Monoclinic TlBr2I from first principles

The starting structure is a calculated one from the Alexandria database (agm003612126).

Method
The geometry is from r2SCAN (our DFT code, 500 eV cutoff) under symmetry constraints. Single-point runs followed with the hybrid HSE06 (our DFT code). Values from PBEsol (our DFT code) and the machine-learned potential MACE-MPA-0 follow a separate relaxation.

Computing times, on virtual CPUs of a shared AMD EPYC server
Method | k-points | One run
r2SCAN (our DFT code) | 7×7×5 | 52 s on 1 CPU
r2SCAN (VASP) | 7×7×5 | not given
PBEsol (our DFT code) | 7×7×5 | 37 s on 1 CPU
revTPSS (VASP) | 7×7×5 | not given
TASK (VASP) | 7×7×5 | not given
HSE06 (our DFT code) | 4×4×3 | 38 s on 1 CPU
MACE-MPA-0 | n/a | under 1 s on 1 CPU
One run is the wall time to compute the 4-atom cell from scratch, at fixed geometry with those k-points, plus any analysis of its bands, orbitals and charges, which differs between methods.

Spin-orbit coupling is left out of the properties listed below, though the crystal holds I and Tl. The formation energy's elemental references include the Br2 molecule and the I2 molecule.

Structure
The crystal is monoclinic (C2/m). Its primitive cell in extended XYZ format, in Å:
4
Lattice="0.1582 -2.4659 5.2538 0.1582 2.4659 5.2538 -5.9124 0 -0.4145" pbc="T T T"
Br -4.439 -1.233 5.567
Br -1.157 1.233 4.527
I -2.877 1.233 2.42
Tl 0.079 -1.233 2.627

Stability
At 0 K, PBEsol finds no imaginary vibration at the zone centre.

Properties
Band gap (eV): r2SCAN gives 1.88, HSE06 gives 2.55, PBEsol gives 1.54
Formation energy (eV/atom): r2SCAN gives −0.684, PBEsol gives −0.616, MACE-MPA-0 gives −0.665
Volume per atom (Å³): r2SCAN gives 38.22, PBEsol gives 35.67, MACE-MPA-0 gives 41.03
Bulk modulus (GPa): PBEsol gives 9, MACE-MPA-0 gives 10
Harmonic-mean electron mass (m_e): r2SCAN gives 0.491, PBEsol gives 0.422
Harmonic-mean hole mass (m_e): r2SCAN gives 1.31, PBEsol gives 1.17
Shear modulus (GPa): PBEsol gives 4, MACE-MPA-0 gives 3

In r2SCAN the gap is indirect; the valence edge is mainly I p and Br p; the conduction edge is mainly I p and Br p. TASK in the program VASP disagrees on the harmonic-mean electron mass, giving 0.663 m_e.